Relaxed structures: Zr3In

The outermost plane of In on both faces of a (0001) film of Zr3In was replaced by Al, Sn or Pb. The film has 16 atoms in its cell. They relaxed, at the in-plane lattice that an earlier step gave it.

A (0001) film of Zr3In, about 10 Å thick, relaxed in PBEsol:
16
Lattice="6.2269 0 0 -3.1135 5.3927 0 0 0 20.7295" pbc="T T F"
In 0 3.595 6.405
Zr 1.612 0.931 6.616
Zr 4.614 0.931 6.616
Zr 3.113 3.531 6.616
Zr 0 1.808 9.025
Zr -1.548 4.489 9.025
Zr 1.548 4.489 9.025
In 3.113 1.798 9.138
In 0 3.595 11.591
Zr 1.565 0.904 11.705
Zr 4.661 0.904 11.705
Zr 3.113 3.585 11.705
Zr 0 1.862 14.114
Zr -1.501 4.462 14.114
Zr 1.501 4.462 14.114
In 3.113 1.798 14.325

A (0001) film of Zr3In, about 10 Å thick, relaxed in r2SCAN:
16
Lattice="6.2269 0 0 -3.1135 5.3927 0 0 0 20.7295" pbc="T T F"
In 0 3.595 6.364
Zr 1.599 0.923 6.526
Zr 4.628 0.923 6.526
Zr 3.113 3.546 6.526
Zr 0 1.816 9.009
Zr -1.54 4.484 9.009
Zr 1.54 4.484 9.009
In 3.113 1.798 9.093
In 0 3.595 11.637
Zr 1.573 0.908 11.72
Zr 4.654 0.908 11.72
Zr 3.113 3.576 11.72
Zr 0 1.846 14.204
Zr -1.514 4.469 14.204
Zr 1.514 4.469 14.204
In 3.113 1.798 14.365

A (0001) film of Zr3In, about 10 Å thick, with Al for the outermost In, relaxed in PBEsol:
16
Lattice="6.2269 0 0 -3.1135 5.3927 0 0 0 20.9213" pbc="T T F"
Zr 1.609 0.929 6.714
Zr 4.618 0.929 6.714
Zr 3.113 3.535 6.714
Al 0 3.595 6.737
Zr 0 1.816 9.107
Zr -1.541 4.485 9.107
Zr 1.541 4.485 9.107
In 3.113 1.798 9.24
In 0 3.595 11.681
Zr 1.573 0.908 11.815
Zr 4.654 0.908 11.815
Zr 3.113 3.577 11.815
Al 3.113 1.798 14.184
Zr 0 1.858 14.207
Zr -1.505 4.464 14.207
Zr 1.505 4.464 14.207

A (0001) film of Zr3In, about 10 Å thick, with Al for the outermost In, relaxed in r2SCAN:
16
Lattice="6.2269 0 0 -3.1135 5.3927 0 0 0 20.9213" pbc="T T F"
Zr 1.594 0.921 6.624
Zr 4.632 0.921 6.624
Zr 3.113 3.552 6.624
Al 0 3.595 6.708
Zr 0 1.822 9.091
Zr -1.535 4.481 9.091
Zr 1.535 4.481 9.091
In 3.113 1.798 9.196
In 0 3.595 11.725
Zr 1.578 0.911 11.83
Zr 4.649 0.911 11.83
Zr 3.113 3.57 11.83
Al 3.113 1.798 14.214
Zr 0 1.841 14.297
Zr -1.519 4.472 14.297
Zr 1.519 4.472 14.297

A (0001) film of Zr3In, about 10 Å thick, with Sn for the outermost In, relaxed in PBEsol:
16
Lattice="6.2269 0 0 -3.1135 5.3927 0 0 0 20.9213" pbc="T T F"
Sn 0 3.595 6.417
Zr 1.604 0.926 6.72
Zr 4.623 0.926 6.72
Zr 3.113 3.541 6.72
Zr 0 1.809 9.124
Zr -1.547 4.488 9.124
Zr 1.547 4.488 9.124
In 3.113 1.798 9.233
In 0 3.595 11.688
Zr 1.567 0.905 11.797
Zr 4.66 0.905 11.797
Zr 3.113 3.583 11.797
Zr 0 1.852 14.202
Zr -1.51 4.467 14.202
Zr 1.51 4.467 14.202
Sn 3.113 1.798 14.504

A (0001) film of Zr3In, about 10 Å thick, with Sn for the outermost In, relaxed in r2SCAN:
16
Lattice="6.2269 0 0 -3.1135 5.3927 0 0 0 20.9213" pbc="T T F"
Sn 0 3.595 6.343
Zr 1.596 0.921 6.647
Zr 4.631 0.921 6.647
Zr 3.113 3.55 6.647
Zr 0 1.82 9.105
Zr -1.537 4.483 9.105
Zr 1.537 4.483 9.105
In 3.113 1.798 9.198
In 0 3.595 11.723
Zr 1.576 0.91 11.816
Zr 4.651 0.91 11.816
Zr 3.113 3.573 11.816
Zr 0 1.843 14.274
Zr -1.518 4.471 14.274
Zr 1.518 4.471 14.274
Sn 3.113 1.798 14.579

A (0001) film of Zr3In, about 10 Å thick, with Pb for the outermost In, relaxed in PBEsol:
16
Lattice="6.2269 0 0 -3.1135 5.3927 0 0 0 20.9213" pbc="T T F"
Pb 0 3.595 6.276
Zr 1.604 0.926 6.718
Zr 4.623 0.926 6.718
Zr 3.113 3.54 6.718
Zr 0 1.806 9.132
Zr -1.549 4.49 9.132
Zr 1.549 4.49 9.132
In 3.113 1.798 9.228
In 0 3.595 11.693
Zr 1.564 0.903 11.79
Zr 4.663 0.903 11.79
Zr 3.113 3.586 11.79
Zr 0 1.852 14.203
Zr -1.509 4.466 14.203
Zr 1.509 4.466 14.203
Pb 3.113 1.798 14.645

A (0001) film of Zr3In, about 10 Å thick, with Pb for the outermost In, relaxed in r2SCAN:
16
Lattice="6.2269 0 0 -3.1135 5.3927 0 0 0 20.9213" pbc="T T F"
Pb 0 3.595 6.194
Zr 1.597 0.922 6.644
Zr 4.63 0.922 6.644
Zr 3.113 3.549 6.644
Zr 0 1.818 9.114
Zr -1.539 4.484 9.114
Zr 1.539 4.484 9.114
In 3.113 1.798 9.193
In 0 3.595 11.729
Zr 1.574 0.909 11.807
Zr 4.653 0.909 11.807
Zr 3.113 3.575 11.807
Zr 0 1.844 14.277
Zr -1.517 4.471 14.277
Zr 1.517 4.471 14.277
Pb 3.113 1.798 14.727
